Relaxed structures: HAsTe3

Hydrostatic pressure was applied to HAsTe3. The atoms and the lattice relaxed at each pressure.

HAsTe3 (R-3), unstable to distortion according to a learned potential, relaxed in PBE+D3(BJ) (GPAW):
{"group": "R-3", "cell": {"a": 7.156, "c": 15.299}, "sites": [["As", "6c", 0, 0, 0.3318], ["H", "6c", 0, 0, 0.0783], ["Te", "18f", 0.0095, 0.3164, 0.1004]]}

HAsTe3 (R-3), at 0.5 GPa, relaxed in PBE+D3(BJ) (GPAW):
{"group": "R-3", "cell": {"a": 7.145, "c": 15.213}, "sites": [["As", "6c", 0, 0, 0.3315], ["H", "6c", 0, 0, 0.0782], ["Te", "18f", 0.0099, 0.3161, 0.1003]]}

HAsTe3 (R-3), at 1 GPa, relaxed in PBE+D3(BJ) (GPAW):
{"group": "R-3", "cell": {"a": 7.134, "c": 15.134}, "sites": [["As", "6c", 0, 0, 0.3313], ["H", "6c", 0, 0, 0.078], ["Te", "18f", 0.0102, 0.3158, 0.1002]]}

HAsTe3 (R-3), at 2 GPa, relaxed in PBE+D3(BJ) (GPAW):
{"group": "R-3", "cell": {"a": 7.112, "c": 14.98}, "sites": [["As", "6c", 0, 0, 0.3309], ["H", "6c", 0, 0, 0.0778], ["Te", "18f", 0.0108, 0.3152, 0.1]]}
